Relaxed structures: NaScO2

Biaxial strain was applied to NaScO2 in the (0001) plane. Positive strain is tensile. The atoms and the rest of the lattice relaxed, so that the only stress is the imposed one.

NaScO2 (R-3m), -1.5% biaxial strain in the (0001) plane, relaxed in PBEsol (VASP):
{"group": "R-3m", "cell": {"a": 3.103, "c": 16.339}, "sites": [["Na", "3b", 0, 0, 0.5], ["O", "6c", 0, 0, 0.2649], ["Sc", "3a", 0, 0, 0]]}

NaScO2 (R-3m), +1.5% biaxial strain in the (0001) plane, relaxed in PBEsol (VASP):
{"group": "R-3m", "cell": {"a": 3.198, "c": 16.114}, "sites": [["Na", "3b", 0, 0, 0.5], ["O", "6c", 0, 0, 0.2659], ["Sc", "3a", 0, 0, 0]]}

NaScO2 (R-3m), +3% biaxial strain in the (0001) plane, relaxed in PBEsol (VASP):
{"group": "R-3m", "cell": {"a": 3.245, "c": 16.002}, "sites": [["Na", "3b", 0, 0, 0.5], ["O", "6c", 0, 0, 0.2664], ["Sc", "3a", 0, 0, 0]]}

NaScO2 (R-3m), +3% biaxial strain in the (0001) plane, other dimensions held, relaxed in PBEsol (VASP):
{"group": "R-3m", "cell": {"a": 3.245, "c": 16.226}, "sites": [["Na", "3b", 0, 0, 0.5], ["O", "6c", 0, 0, 0.2669], ["Sc", "3a", 0, 0, 0]]}
